Relaxed structures: FeNiO2

A uniaxial stress strained FeNiO2 along [010]. Positive strain is tensile. Indices refer to the conventional cell of the ordered crystal (C2/m). On the cubic axes of the simpler crystal in which Fe and Ni aren't told apart, [010] is of the type <110>. The atoms and the rest of the lattice relaxed, so that the only stress is the imposed one.

FeNiO2 (C2/m), spin-polarized, relaxed in PBEsol (VASP):
{"group": "C2/m", "cell": {"a": 5.349, "b": 2.841, "c": 4.99, "beta": 106.78}, "sites": [["Fe", "2a", 0, 0, 0], ["Ni", "2d", 0, 0.5, 0.5], ["O", "4i", 0.2441, 0, 0.7495]]}

FeNiO2 (C2/m), -1% uniaxial strain along [010], spin-polarized, relaxed in PBEsol (VASP):
{"group": "C2/m", "cell": {"a": 5.361, "b": 2.813, "c": 5.004, "beta": 106.51}, "sites": [["Fe", "2a", 0, 0, 0], ["Ni", "2d", 0, 0.5, 0.5], ["O", "4i", 0.2448, 0, 0.7497]]}

FeNiO2 (C2/m), -0.5% uniaxial strain along [010], spin-polarized, relaxed in PBEsol (VASP):
{"group": "C2/m", "cell": {"a": 5.355, "b": 2.827, "c": 4.997, "beta": 106.64}, "sites": [["Fe", "2a", 0, 0, 0], ["Ni", "2d", 0, 0.5, 0.5], ["O", "4i", 0.2446, 0, 0.7496]]}

FeNiO2 (C2/m), +0.5% uniaxial strain along [010], spin-polarized, relaxed in PBEsol (VASP):
{"group": "C2/m", "cell": {"a": 5.34, "b": 2.855, "c": 4.984, "beta": 106.86}, "sites": [["Fe", "2a", 0, 0, 0], ["Ni", "2d", 0, 0.5, 0.5], ["O", "4i", 0.2441, 0, 0.7494]]}

FeNiO2 (C2/m), +1% uniaxial strain along [010], spin-polarized, relaxed in PBEsol (VASP):
{"group": "C2/m", "cell": {"a": 5.333, "b": 2.87, "c": 4.977, "beta": 106.99}, "sites": [["Fe", "2a", 0, 0, 0], ["Ni", "2d", 0, 0.5, 0.5], ["O", "4i", 0.2439, 0, 0.7494]]}

FeNiO2 (C2/m), +1% uniaxial strain along [010], other dimensions held, spin-polarized, relaxed in PBEsol (VASP):
{"group": "C2/m", "cell": {"a": 5.349, "b": 2.87, "c": 4.99, "beta": 106.78}, "sites": [["Fe", "2a", 0, 0, 0], ["Ni", "2d", 0, 0.5, 0.5], ["O", "4i", 0.2439, 0, 0.7495]]}
